Magnetic moments of Li2MnOF3 (C2/m)

The starting structure is Materials Project mp-753282.

Method
VASP relaxed the atoms and the lattice in PBE+U, with PBE PAW potentials (Li_sv, O, F, Mn_pv), a 520 eV cutoff, Gaussian smearing of 0.05 eV, U = 3.9 eV on Mn d and 5×5×5 k-points along the computed cell's own vectors. r2SCAN was run once at that geometry, with no U, from the same starting spins. The spins are collinear and spin–orbit coupling is left out, so no moment has an orbital part. An atom's moment is the part within a sphere round it, so the atoms' moments needn't add up to the cell's. In a test, such moments on V to Ni lay typically 0.2 to 0.4 μB from measured ordered moments. In a test, a search of spin orders like the one below ended with antiparallel spins for three in four known antiferromagnets, and with parallel ones for seven in eight ferromagnets.

Computing times, on virtual CPUs of a shared Intel Xeon server
Method | k-points | Work | Runs | Total CPU time
PBE+U (VASP) | 5×5×5 | 1 cell of 14 atoms, relaxed | 6 | 3.7 h
r2SCAN (VASP) | 5×5×5 | 1 cell of 14 atoms, fixed geometry | 1 | 51 min
A total includes any relaxation, mostly from another method's geometry, and further runs for band edges, spin states, other properties or references, whose cells and meshes can differ.

The PBE+U formation energy is against the pure elements, each relaxed by the same method but with no U on Mn. It includes the fitted corrections of Wang et al. (2021) that the Materials Project uses: −0.687 eV for each O, −0.462 eV for each F and −1.668 eV for each Mn. In a test on known compounds, such values lay typically 0.05 eV per atom from measured enthalpies, and over 0.18 in one case of ten. It doesn't show whether the crystal is stable against other compounds.

Structure
The crystal is monoclinic, C2/m (No. 12), with a = 10.151 Å, b = 6.025 Å, c = 5.938 Å, β = 124.3°. These and the sites are of the conventional cell, and the computed one has 14 atoms.

Element | Site | Position | Spin moment in PBE+U (μB) | Spin moment in r2SCAN (μB)
Li | 2a | 0, 0, 0 | 0.00 | 0.00
Li | 2c | 0, 0, 1/2 | 0.00 | 0.00
Li | 4i | 0.3750, 0, 0.0920 | 0.00 | 0.00
O | 4i | 0.2441, 0, 0.6879 | −0.06 | −0.01
F | 4i | 0.2423, 0, 0.2283 | 0.05 | 0.08
F | 8j | 0.0126, 0.2384, 0.2573 | 0.00 | 0.01
Mn | 4f | 1/4, 1/4, 1/2 | 3.90 | 3.79

Results
Net spin moment of the 14-atom cell: PBE+U gives 8.00 μB, r2SCAN gives 7.99 μB
Formation energy: PBE+U gives −2.819 eV/atom
Volume: PBE+U gives 10.71 Å³ per atom

In PBE+U the state given has parallel spins, and a gap at the computed k-points. Its spins started with sizes of 5 μB on Mn. The crystal was first relaxed from a start with parallel spins, and two other patterns of signs were then tried at that geometry. The first state is the one given. The nearest other had antiparallel spins that cancel, and lay within 1 meV per atom of Mn of it, above or below. So small a difference leaves the true order open. The relaxation kept the symmetry of the atoms and their starting spins. Any distortions of under 0.02 Å were then averaged out.